CoAu2InSn (P3m1)

This crystal was modelled from CoAu2InSb (P3m1; itself made from Au3In2 by substitution) by replacing Sb by Sn.

We optimised the atoms and lattice with plane-wave PBE in VASP, keeping the symmetry. We then ran all-electron WC (FLEUR) on the result. For comparison we relaxed it with the machine-learned potential SevenNet-l3i5.

Computing times, on virtual CPUs of a shared server
Method | k-points | One run
PBE (VASP) | 9×9×6 | not given
WC (FLEUR) | 9×9×6 | 15 min on 2 CPUs
SevenNet-l3i5 | n/a | under 1 s on 1 CPU
One run is the wall time to compute the 5-atom cell from scratch, at fixed geometry with those k-points, plus any analysis of its bands, orbitals and charges, which differs between methods.

A machine-learned potential finds that this structure, once disturbed, distorts and gains at least 76 meV per atom. The density of states is a broadened average over interpolated bands, and can be 20% or more from the value at the Fermi level itself. The spins were started parallel, and another order may lie lower.

Method | Formation energy (eV/atom) | Spin moment per atom (μB) | Volume per atom (Å³) | Density of states at E_F (states/eV per atom)
PBE | 0.111 | 0.31 | 20.95 | 0.89
SevenNet-l3i5 | 0.142 | n/a | 20.67 | n/a
WC | n/a | 0.31 | n/a | 0.97

It has no band gap in PBE, and the states at the Fermi level are mainly Co d.

At 0 K, SevenNet-l3i5 finds a vibration that is very soft or unstable. In PBE it is unstable against its elements.

The crystal is trigonal (P3m1). Its primitive cell in JSON:
{"lattice_angstrom": [[4.501, 0.0, 0.0], [-2.2505, 3.898, 0.0], [0.0, 0.0, 5.9715]], "species": ["Co", "In", "Sn", "Au", "Au"], "fractional": [[0.3333, 0.6667, 0.998], [0.6667, 0.3333, 0.6795], [0.0, 0.0, 0.3205], [0.0, 0.0, 0.8281], [0.6667, 0.3333, 0.1739]]}